Cubic Cr6SiAs from first principles

Cr6SiAs was built from V6SiAs (Pm-3; itself made from V3Si by substitution) by replacing V by Cr.

How was it computed?
Quantum ESPRESSO relaxed the cell in PBE, with GBRV 1.5 ultrasoft PBE pseudopotentials, cutoffs of 40 Ry for the orbitals and 320 Ry for the density, and Gaussian smearing of 0.1 eV. A copy was also relaxed with the machine-learned potential MACE-MPA-0.

Computing times, on virtual CPUs of a shared server
Method | k-points | One run
PBE (Quantum ESPRESSO) | 8×8×8 | 1.8 min on 2 CPUs
r2SCAN (VASP) | 8×8×8 | not given
MACE-MPA-0 | n/a | under 1 s on 1 CPU
One run is the wall time to compute the 8-atom cell from scratch, at fixed geometry with those k-points, plus any analysis of its bands, orbitals and charges, which differs between methods.

The density of states is a broadened average over interpolated bands, and can be 20% or more from the value at the Fermi level itself. The properties listed below are for a state without spin. Of similar compositions that were left so, about one in seven turned out to have a magnetic state that lies lower, so the missing moment may come from the set-up.

Where are the atoms?
The crystal is cubic (Pm-3). Its primitive cell in JSON:
{"lattice_angstrom": [[4.5454, 0.0, 0.0], [0.0, 3.2141, 3.2141], [0.0, -3.2141, 3.2141]], "species": ["Si", "Cr", "Cr", "Cr", "Cr", "Cr", "Cr", "As"], "fractional": [[0.0, 0.0, 0.0], [0.5, 0.0, 0.7541], [0.5, 0.0, 0.2459], [0.2459, 0.5, 0.0], [0.7541, 0.5, 0.0], [0.0, 0.7541, 0.5], [0.0, 0.2459, 0.5], [0.5, 0.5, 0.5]]}

What does the calculation predict?
Method | Formation energy (eV/atom) | Volume per atom (Å³) | Bulk modulus (GPa) | Density of states at E_F (states/eV per atom)
PBE | −0.203 | 11.74 | n/a | 0.73
MACE-MPA-0 | −0.211 | 11.52 | 223 | n/a

It has no band gap in PBE, and the states at the Fermi level are mainly Cr d.

What is known of its stability?
At 0 K, MACE-MPA-0 finds no imaginary vibration in a supercell of 64 atoms.